Computed properties of Pt5NiSb (P4/mmm)

This crystal was built from Pt5NiP (P4/mmm) by replacing P by Sb.

How was it computed?
Structure relaxed by PBEsol in the program VASP. Relaxed separately: the machine-learned potential PET-OMat-S.

Computing times, on virtual CPUs of a shared Intel Xeon server
Method | k-points | One run
PBEsol (VASP) | 6×6×6 | not given
rSCAN (VASP) | 6×6×6 | not given
PET-OMat-S | n/a | under 1 s on 1 CPU
PBEsol+DMFT (w2dynamics) | 10×10×6 | 11 min on 8 CPUs
One run is the wall time to compute the 14-atom cell from scratch, at fixed geometry with those k-points, plus any analysis of its bands, orbitals and charges, which differs between methods. DMFT's k-points and times are for primitive cells, which can have fewer atoms, and one run covers its bands and all the iterations of its loop.

The anisotropy is the energy with the spins across an axis, as a mean over such directions, less that with them along it. Here that axis is the magnetic structure's main axis of symmetry. It is the spin-orbit part alone, with no dipolar or shape energy, for a perfectly ordered crystal at 0 K, from the magnetic force theorem on a finer k-mesh than the one listed (in the first method, 12×12×12). In tests on 17 metals, PBEsol gave the measured sign for 16, but came within a factor of two for only 10. Bulk Pt5NiSb was computed with one antiparallel order, which can lower its symmetry. At its relaxed geometry under PBEsol, the parallel order ends within 15 meV per magnetic atom, so the true order is left open.

What does the calculation predict?
Method | Formation energy (eV/atom) | Volume per atom (Å³) | Magnetocrystalline anisotropy (positive for an easy axis), in meV/atom | Magnetocrystalline anisotropy per volume (positive for an easy axis), in MJ/m³
PBEsol | −0.132 | 16.16 | −0.206 | −2.04
PET-OMat-S | −0.153 | 16.77 | n/a | n/a

It has no band gap in PBEsol, and the states at the Fermi level are mainly Pt d and Ni d. With levels on about a quarter more k-points along each axis than its usual fine mesh, PBEsol gives a magnetocrystalline anisotropy (positive for an easy axis) of −0.184 meV/atom and a magnetocrystalline anisotropy per volume (positive for an easy axis) of −1.83 MJ/m³. Dynamical mean-field theory (PBEsol+DMFT in w2dynamics; U = 8.5 eV and J = 0.93 eV on Ni d; a static U of 2 eV on Sb p) describes the paramagnet at 600 K. Such results depend on U and J, and some true Mott insulators stay metals. The paramagnet is a Fermi liquid. It has a mass enhancement of 1.4 and no large unscreened d moment.

What is known of its stability?
At 0 K, PET-OMat-S finds no imaginary vibration in a supercell of 56 atoms.

Where are the atoms?
Tetragonal, P4/mmm (No. 123), with a = 3.839 Å, c = 7.675 Å
Sb 1d (1/2, 1/2, 1/2)
Ni 1a (0, 0, 0)
Pt 1c (1/2, 1/2, 0), 4i (0, 1/2, 0.252)